Relaxed structures: GaI3O9

In GaI3O9, every Ga atom was replaced by Al, Fe or In. Each began in the structure of GaI3O9, and the atoms and the lattice relaxed within its symmetry.

AlI3O9 (P63), relaxed in PBE (VASP):
{"group": "P6_3", "cell": {"a": 9.071, "c": 5.416}, "sites": [["Al", "2b", "1/3", "2/3", 0.8936], ["I", "6c", 0.0246, 0.6859, 0.2534], ["O", "6c", 0.0482, 0.8317, 0.0101], ["O", "6c", 0.1306, 0.5781, 0.0957], ["O", "6c", 0.1949, 0.4816, 0.6747]]}

FeI3O9 (P63), spin-polarized, not the ground state, relaxed in PBE (VASP):
{"group": "P6_3", "cell": {"a": 9.335, "c": 5.41}, "sites": [["Fe", "2b", "1/3", "2/3", 0.8836], ["I", "6c", 0.025, 0.6827, 0.2548], ["O", "6c", 0.0632, 0.8372, 0.0244], ["O", "6c", 0.1266, 0.5761, 0.099], ["O", "6c", 0.1888, 0.4742, 0.659]]}

InI3O9 (P63), relaxed in PBE (VASP):
{"group": "P6_3", "cell": {"a": 9.67, "c": 5.511}, "sites": [["I", "6c", 0.0237, 0.6825, 0.2511], ["In", "2b", "1/3", "2/3", 0.882], ["O", "6c", 0.07, 0.8369, 0.0318], ["O", "6c", 0.1194, 0.5756, 0.1074], ["O", "6c", 0.1815, 0.4643, 0.6475]]}

AlI3O9 (P63), held on the lattice of GaI3O9, relaxed in PBE (VASP):
{"group": "P6_3", "cell": {"a": 9.216, "c": 5.469}, "sites": [["Al", "2b", "1/3", "2/3", 0.8958], ["I", "6c", 0.0231, 0.6835, 0.2497], ["O", "6c", 0.043, 0.8253, 0.0089], ["O", "6c", 0.1328, 0.5824, 0.0966], ["O", "6c", 0.193, 0.4848, 0.6781]]}
